Relaxed structures: SrTiO2Se

One point defect at a time was put into SrTiO2Se: O vacancy; Se vacancy; Ti-on-Sr antisite. The perfect cell has 30 atoms. Its lattice was held, and the atoms relaxed.

SrTiO2Se (P4mm), relaxed in PBEsol (Quantum ESPRESSO):
{"group": "P4mm", "cell": {"a": 3.825, "c": 5.874}, "sites": [["O", "2c", 0, 0.5, 0.4807], ["Se", "1b", 0.5, 0.5, 0.9617], ["Sr", "1a", 0, 0, 0.2103], ["Ti", "1b", 0.5, 0.5, 0.5569]]}

A neutral O vacancy in SrTiO2Se (P4mm), 30-atom cell, spin-polarized, relaxed in PBEsol (Quantum ESPRESSO):
{"group": "C2", "cell": {"a": 10.819, "b": 11.749, "c": 8.553, "beta": 108.43}, "sites": [["O", "2a", 0, 0.4294, 0], ["O", "4c", 0.0743, 0.9267, 0.3073], ["O", "4c", 0.0826, 0.4218, 0.3383], ["O", "4c", 0.1671, 0.9267, 0.6456], ["O", "4c", 0.1693, 0.4318, 0.6755], ["O", "4c", 0.2367, 0.9259, 0.9901], ["Se", "4c", 0.0831, 0.6779, 0.835], ["Se", "4c", 0.0837, 0.187, 0.8323], ["Se", "4c", 0.2483, 0.1839, 0.4992], ["Sr", "2b", 0, 0.0664, 0.5], ["Sr", "2b", 0, 0.564, 0.5], ["Sr", "4c", 0.1659, 0.0681, 0.1634], ["Sr", "4c", 0.1678, 0.5623, 0.1715], ["Ti", "4c", 0.0842, 0.3909, 0.8372], ["Ti", "4c", 0.096, 0.8806, 0.8027], ["Ti", "4c", 0.241, 0.3881, 0.51]]}

A neutral Se vacancy in SrTiO2Se (P4mm), 30-atom cell, spin-polarized, relaxed in PBEsol (Quantum ESPRESSO):
29
Lattice="-3.825 -3.825 -5.8743 3.825 3.825 -5.8743 7.6501 -3.825 0" pbc="T T T"
Sr 0.005 0.004 -10.493
O 5.737 -3.824 -8.942
O 0.002 -1.91 -8.938
O 3.826 -1.907 -8.914
O 7.645 -1.911 -8.943
O 1.912 -0.005 -8.939
Ti 1.913 1.913 -8.6
Ti -1.913 -1.913 -8.481
Ti 1.915 -1.9 -8.474
Ti 5.745 -1.906 -8.483
Se 1.901 -5.8 -6.074
Se -1.913 -1.913 -6.077
Se 1.925 -1.85 -6.074
Se 5.799 -1.902 -6.081
Se 5.676 1.902 -6.081
Sr 0.002 -3.831 -4.662
Sr 3.823 -3.819 -4.662
Sr -0.005 -0.004 -4.619
Sr 3.844 -0.015 -4.584
Sr 7.631 0.015 -4.584
O 1.913 -3.825 -3.057
O 5.738 -3.82 -3.065
O 0.005 -1.914 -3.068
O 7.648 -1.915 -3.064
O 1.913 -0.001 -3.067
O 3.824 -1.918 -3.04
O 5.738 0 -3.021
Ti 1.905 -1.919 -2.609
Ti 5.735 -1.925 -2.6

A neutral Ti-on-Sr antisite in SrTiO2Se (P4mm), 30-atom cell, spin-polarized, relaxed in PBEsol (Quantum ESPRESSO):
30
Lattice="-3.825 -3.825 -5.8743 3.825 3.825 -5.8743 7.6501 -3.825 0" pbc="T T T"
Ti 0 0 -9.873
O 5.869 -3.825 -9.038
O 7.658 -2.059 -9.022
O -0.007 -1.766 -9.022
O 1.781 0 -9.038
O 3.825 -1.913 -8.944
Ti 5.646 -5.794 -8.483
Ti 1.945 -1.974 -8.529
Ti 5.705 -1.851 -8.529
Ti 2.004 1.969 -8.483
Se -2.04 -2.039 -6.062
Se 1.908 -1.908 -6.123
Se 5.742 -1.917 -6.123
Se 2.04 2.039 -6.062
Se 2.022 -5.849 -6.044
Se 5.628 2.024 -6.044
Sr 0.001 -3.832 -4.713
Sr 3.834 -3.84 -4.684
Sr 0 0 -4.684
Sr 3.816 0.015 -4.684
Sr 7.649 0.007 -4.713
O 1.95 -3.845 -3.054
O 0.004 -1.951 -3.055
O 7.646 -1.874 -3.055
O 5.7 0.02 -3.054
O 5.725 -3.843 -3.04
O 3.825 -1.913 -3.035
O 1.925 0.018 -3.04
Ti 1.945 -1.905 -2.584
Ti 5.705 -1.92 -2.584
